Co12Ni10InSi6 (F-43m)

The starting structure is that of Ni22InB6 (F-43m), with the Ni on one of its sites replaced by Co, and B replaced by Si.

VASP relaxed the atoms and the lattice in PBE, with PBE PAW potentials (Si, Co, Ni_pv, In_d), a 520 eV cutoff, Gaussian smearing of 0.1 eV and 4×4×4 k-points along the computed cell's own vectors. The spins are collinear and spin–orbit coupling is left out, so no moment has an orbital part. An atom's moment is the part within a sphere round it, so the atoms' moments needn't add up to the cell's. In a test, such moments on V to Ni lay typically 0.2 to 0.4 μB from measured ordered moments. In a test, a search of spin orders like the one below ended with antiparallel spins for three in four known antiferromagnets, and with parallel ones for seven in eight ferromagnets.

Computing times, on virtual CPUs of a shared Intel Xeon server
Method | k-points | Work | Runs | Total CPU time
PBE (VASP) | 4×4×4 | 1 cell of 29 atoms, relaxed | 4 | 30 h
A total includes any relaxation, mostly from another method's geometry, and further runs for band edges, spin states, other properties or references, whose cells and meshes can differ.

The PBE formation energy is against the pure elements, each relaxed by the same method, and has no fitted corrections. In a test on known compounds, such values lay typically 0.05 eV per atom from measured enthalpies, and over 0.18 in one case of ten. It doesn't show whether the crystal is stable against other compounds.

The crystal is cubic, F-43m (No. 216), with a = 11.132 Å. These and the sites are of the conventional cell, and the computed one has 29 atoms.

Element | Site | Position | Spin moment in PBE (μB)
Si | 24f | 0, 0, 0.2752 | −0.03
Co | 48h | 0.0037, 0.1728, 0.1728 | 1.34
Ni | 4a | 0, 0, 0 | 0.56
Ni | 16e | 0.1274, 0.1274, 0.3726 | 0.11
Ni | 16e | 0.1203, 0.1203, 0.6203 | 0.01
Ni | 4c | 1/4, 1/4, 1/4 | 0.59
In | 4d | 1/4, 1/4, 3/4 | −0.03

Net spin moment of the 29-atom cell: PBE gives 16.85 μB
Formation energy: PBE gives −0.144 eV/atom
Volume: PBE gives 11.89 Å³ per atom

In PBE the state given has parallel spins, and no gap or one of under 0.1 eV. Its spins started with sizes of 2.5 μB on Co and 1.5 μB on Ni. The crystal was first relaxed from a start with parallel spins, and two other patterns of signs were then tried at that geometry. The first state is the one given. The nearest other had antiparallel spins that don't cancel, with a net moment of 0.12 μB for this cell, and lay 70 meV per atom of Co or Ni above it. An order that wasn't tried may lie lower. The relaxation kept the symmetry of the atoms and their starting spins. Any distortions of under 0.02 Å were then averaged out.